Tetragonal ScZrIn from first principles

This crystal was built from ScZrAl (I4mm) by replacing Al by In.

How was it computed?
We optimised the atoms and lattice with plane-wave PBEsol in our DFT code, keeping the symmetry. For comparison we relaxed it with the hybrid HSE06 (our DFT code), r2SCAN (VASP) and the hybrid HSE12 (our DFT code).

Computing times, on virtual CPUs of a shared AMD EPYC server
Method | k-points | One run
PBEsol (our DFT code) | 12×12×12 | 33 s on 1 CPU
r2SCAN (VASP) | 12×12×12 | not given
OFR2 (VASP) | 12×12×12 | not given
HSE12 (our DFT code) | 10×10×10 | 40 s on 6 CPUs
HSE06 (our DFT code) | 10×10×10 | 38 s on 6 CPUs
RPA@r2SCAN (VASP) | n/a | not given
One run is the wall time to compute the 3-atom cell from scratch, at fixed geometry with those k-points, plus any analysis of its bands, orbitals and charges, which differs between methods. The RPA's time for a cell covers about twenty starts of its program, on the primitive cell and several k-meshes, which count as one run.

HSE06 tends to make a metal's bands too wide and its moments too large, so a GGA is often nearer to measurement. HSE12 tends to make a metal's bands too wide and its moments too large, so a GGA is often nearer to measurement. HSE12 is a refit of the screened hybrid HSE06, with more exact exchange. The density of states is a broadened average over interpolated bands, and can be 20% or more from the value at the Fermi level itself.

Where are the atoms?
The crystal is tetragonal (I4mm). Its primitive cell in extended XYZ format, in Å:
3
Lattice="0 -3.2815 0 -3.2815 0 0 1.6408 -1.6408 -6.1677" pbc="T T T"
In 0 -3.282 -4.208
Sc 0 -3.282 -0.072
Zr -1.641 -1.641 -2.156

What does the calculation predict?
Formation energy (eV/atom): PBEsol gives −0.320, HSE06 gives −0.359, r2SCAN gives −0.364
Volume per atom (Å³): PBEsol gives 22.14, HSE06 gives 22.96, r2SCAN gives 22.97, HSE12 gives 22.97
Bulk modulus (GPa): PBEsol gives 85, HSE06 gives 83, r2SCAN gives 83
Density of states at E_F (states/eV per atom): PBEsol gives 0.68, HSE06 gives 0.51, r2SCAN gives 0.63, HSE12 gives 0.44
Shear modulus (GPa): PBEsol gives 40, HSE06 gives 43, r2SCAN gives 40
Debye temperature from elasticity (K): PBEsol gives 300, HSE06 gives 313, r2SCAN gives 301

It has no band gap in PBEsol, and the states at the Fermi level are mainly Zr d and Sc d. It has none in HSE12 or HSE06 either. The machine-learned potential PET-OMat-S has no result, as it relaxes the crystal to another structure.

What is known of its stability?
At 0 K, PBEsol finds no imaginary vibration at the zone centre. The RPA's numerical error is about 5 meV per atom in a crystal with a clear gap and 15 in one without, or at times three times that, so it doesn't resolve smaller differences. In RPA@r2SCAN (VASP), at the PBEsol geometry and so with some strain energy, this crystal's formation energy from the elements is −0.315 eV/atom.